Relaxed structures: CoPt8

Biaxial strain was applied to CoPt8 in the (001) plane. Positive strain is tensile. The atoms and the rest of the lattice relaxed, so that the only stress is the imposed one.

CoPt8 (I4/mmm), spin-polarized, relaxed in HSE03:
{"group": "I4/mmm", "cell": {"a": 8.315, "c": 3.894}, "sites": [["Co", "2a", 0, 0, 0], ["Pt", "8h", 0.163, 0.163, 0.5], ["Pt", "8i", 0, 0.3297, 0]]}

CoPt8 (I4/mmm), -0.75% biaxial strain in the (001) plane, spin-polarized, relaxed in r2SCAN:
{"group": "I4/mmm", "cell": {"a": 8.244, "c": 3.935}, "sites": [["Co", "2a", 0, 0, 0], ["Pt", "8h", 0.1627, 0.1627, 0.5], ["Pt", "8i", 0, 0.3286, 0]]}

CoPt8 (I4/mmm), -0.75% biaxial strain in the (001) plane, spin-polarized, relaxed in PBEsol:
{"group": "I4/mmm", "cell": {"a": 8.185, "c": 3.909}, "sites": [["Co", "2a", 0, 0, 0], ["Pt", "8h", 0.1628, 0.1628, 0.5], ["Pt", "8i", 0, 0.3287, 0]]}

CoPt8 (I4/mmm), -0.75% biaxial strain in the (001) plane, spin-polarized, relaxed in r2SCAN+rVV10:
{"group": "I4/mmm", "cell": {"a": 8.211, "c": 3.921}, "sites": [["Co", "2a", 0, 0, 0], ["Pt", "8h", 0.1628, 0.1628, 0.5], ["Pt", "8i", 0, 0.3287, 0]]}

CoPt8 (I4/mmm), -0.75% biaxial strain in the (001) plane, spin-polarized, relaxed in HSE06 (doubtful):
{"group": "I4/mmm", "cell": {"a": 8.254, "c": 3.928}, "sites": [["Co", "2a", 0, 0, 0], ["Pt", "8h", 0.1633, 0.1633, 0.5], ["Pt", "8i", 0, 0.3295, 0]]}

CoPt8 (I4/mmm), -0.75% biaxial strain in the (001) plane, spin-polarized, relaxed in HSE03:
{"group": "I4/mmm", "cell": {"a": 8.252, "c": 3.933}, "sites": [["Co", "2a", 0, 0, 0], ["Pt", "8h", 0.1632, 0.1632, 0.5], ["Pt", "8i", 0, 0.3294, 0]]}

CoPt8 (I4/mmm), +0.75% biaxial strain in the (001) plane, spin-polarized, relaxed in r2SCAN:
{"group": "I4/mmm", "cell": {"a": 8.369, "c": 3.86}, "sites": [["Co", "2a", 0, 0, 0], ["Pt", "8h", 0.1622, 0.1622, 0.5], ["Pt", "8i", 0, 0.3292, 0]]}

CoPt8 (I4/mmm), +0.75% biaxial strain in the (001) plane, spin-polarized, relaxed in PBEsol:
{"group": "I4/mmm", "cell": {"a": 8.308, "c": 3.835}, "sites": [["Co", "2a", 0, 0, 0], ["Pt", "8h", 0.1623, 0.1623, 0.5], ["Pt", "8i", 0, 0.3292, 0]]}

CoPt8 (I4/mmm), +0.75% biaxial strain in the (001) plane, spin-polarized, relaxed in r2SCAN+rVV10:
{"group": "I4/mmm", "cell": {"a": 8.336, "c": 3.845}, "sites": [["Co", "2a", 0, 0, 0], ["Pt", "8h", 0.1623, 0.1623, 0.5], ["Pt", "8i", 0, 0.3293, 0]]}

CoPt8 (I4/mmm), +0.75% biaxial strain in the (001) plane, spin-polarized, relaxed in HSE06:
{"group": "I4/mmm", "cell": {"a": 8.379, "c": 3.852}, "sites": [["Co", "2a", 0, 0, 0], ["Pt", "8h", 0.1627, 0.1627, 0.5], ["Pt", "8i", 0, 0.3302, 0]]}

CoPt8 (I4/mmm), +0.75% biaxial strain in the (001) plane, spin-polarized, relaxed in HSE03:
{"group": "I4/mmm", "cell": {"a": 8.377, "c": 3.856}, "sites": [["Co", "2a", 0, 0, 0], ["Pt", "8h", 0.1628, 0.1628, 0.5], ["Pt", "8i", 0, 0.33, 0]]}

CoPt8 (I4/mmm), +1.5% biaxial strain in the (001) plane, spin-polarized, relaxed in r2SCAN:
{"group": "I4/mmm", "cell": {"a": 8.431, "c": 3.822}, "sites": [["Co", "2a", 0, 0, 0], ["Pt", "8h", 0.1619, 0.1619, 0.5], ["Pt", "8i", 0, 0.3295, 0]]}

CoPt8 (I4/mmm), +1.5% biaxial strain in the (001) plane, spin-polarized, relaxed in PBEsol:
{"group": "I4/mmm", "cell": {"a": 8.37, "c": 3.797}, "sites": [["Co", "2a", 0, 0, 0], ["Pt", "8h", 0.162, 0.162, 0.5], ["Pt", "8i", 0, 0.3295, 0]]}

CoPt8 (I4/mmm), +1.5% biaxial strain in the (001) plane, spin-polarized, relaxed in r2SCAN+rVV10:
{"group": "I4/mmm", "cell": {"a": 8.398, "c": 3.807}, "sites": [["Co", "2a", 0, 0, 0], ["Pt", "8h", 0.162, 0.162, 0.5], ["Pt", "8i", 0, 0.3296, 0]]}

CoPt8 (I4/mmm), +1.5% biaxial strain in the (001) plane, spin-polarized, relaxed in HSE06:
{"group": "I4/mmm", "cell": {"a": 8.442, "c": 3.813}, "sites": [["Co", "2a", 0, 0, 0], ["Pt", "8h", 0.1624, 0.1624, 0.5], ["Pt", "8i", 0, 0.3305, 0]]}

CoPt8 (I4/mmm), +1.5% biaxial strain in the (001) plane, spin-polarized, relaxed in HSE03:
{"group": "I4/mmm", "cell": {"a": 8.439, "c": 3.817}, "sites": [["Co", "2a", 0, 0, 0], ["Pt", "8h", 0.1625, 0.1625, 0.5], ["Pt", "8i", 0, 0.3303, 0]]}

CoPt8 (I4/mmm), +1.5% biaxial strain in the (001) plane, other dimensions held, spin-polarized, relaxed in r2SCAN:
{"group": "I4/mmm", "cell": {"a": 8.431, "c": 3.898}, "sites": [["Co", "2a", 0, 0, 0], ["Pt", "8h", 0.1622, 0.1622, 0.5], ["Pt", "8i", 0, 0.3292, 0]]}

CoPt8 (I4/mmm), +1.5% biaxial strain in the (001) plane, other dimensions held, spin-polarized, relaxed in PBEsol:
{"group": "I4/mmm", "cell": {"a": 8.37, "c": 3.872}, "sites": [["Co", "2a", 0, 0, 0], ["Pt", "8h", 0.1622, 0.1622, 0.5], ["Pt", "8i", 0, 0.3291, 0]]}

CoPt8 (I4/mmm), +1.5% biaxial strain in the (001) plane, other dimensions held, spin-polarized, relaxed in r2SCAN+rVV10:
{"group": "I4/mmm", "cell": {"a": 8.398, "c": 3.883}, "sites": [["Co", "2a", 0, 0, 0], ["Pt", "8h", 0.1623, 0.1623, 0.5], ["Pt", "8i", 0, 0.3292, 0]]}

CoPt8 (I4/mmm), +1.5% biaxial strain in the (001) plane, other dimensions held, spin-polarized, relaxed in HSE06 (doubtful):
{"group": "I4/mmm", "cell": {"a": 8.442, "c": 3.89}, "sites": [["Co", "2a", 0, 0, 0], ["Pt", "8h", 0.1628, 0.1628, 0.5], ["Pt", "8i", 0, 0.3303, 0]]}

CoPt8 (I4/mmm), +1.5% biaxial strain in the (001) plane, other dimensions held, spin-polarized, relaxed in HSE03:
{"group": "I4/mmm", "cell": {"a": 8.439, "c": 3.894}, "sites": [["Co", "2a", 0, 0, 0], ["Pt", "8h", 0.1629, 0.1629, 0.5], ["Pt", "8i", 0, 0.3301, 0]]}
